Relaxed structures: WSiC2

Superlattices of WSiC2 and MoSiC2 were built with (0001) interfaces. Each has n planes of W and then n of Mo, and n was varied. Indices refer to the conventional cell of the ordered crystal (P63mc). Each stands free: its atoms and lattice relaxed, so the two kinds of layer share one in-plane lattice. The two pure crystals are given unstrained, in the same structure.

MoWSi2C4 (P3m1), 1 + 1 superlattice, relaxed in PBEsol (VASP):
{"group": "P3m1", "cell": {"a": 3.09, "c": 11.155}, "sites": [["C", "1a", 0, 0, 0.2594], ["C", "1b", "1/3", "2/3", 0.4845], ["C", "1b", "1/3", "2/3", 0.985], ["C", "1c", "2/3", "1/3", 0.7595], ["Mo", "1a", 0, 0, 0.069], ["Si", "1b", "1/3", "2/3", 0.3092], ["Si", "1b", "1/3", "2/3", 0.8117], ["W", "1c", "2/3", "1/3", 0.5697]]}

MoWSi2C4 (P3m1), 2 + 2 superlattice, relaxed in PBEsol (VASP):
{"group": "P3m1", "cell": {"a": 3.089, "c": 22.31}, "sites": [["C", "1a", 0, 0, 0.1297], ["C", "1a", 0, 0, 0.6297], ["C", "1b", "1/3", "2/3", 0.2422], ["C", "1b", "1/3", "2/3", 0.4917], ["C", "1b", "1/3", "2/3", 0.7425], ["C", "1b", "1/3", "2/3", 0.993], ["C", "1c", "2/3", "1/3", 0.3792], ["C", "1c", "2/3", "1/3", 0.8803], ["Mo", "1a", 0, 0, 0.0348], ["Mo", "1c", "2/3", "1/3", 0.2841], ["Si", "1b", "1/3", "2/3", 0.1552], ["Si", "1b", "1/3", "2/3", 0.4043], ["Si", "1b", "1/3", "2/3", 0.6553], ["Si", "1b", "1/3", "2/3", 0.9062], ["W", "1a", 0, 0, 0.5346], ["W", "1c", "2/3", "1/3", 0.7852]]}
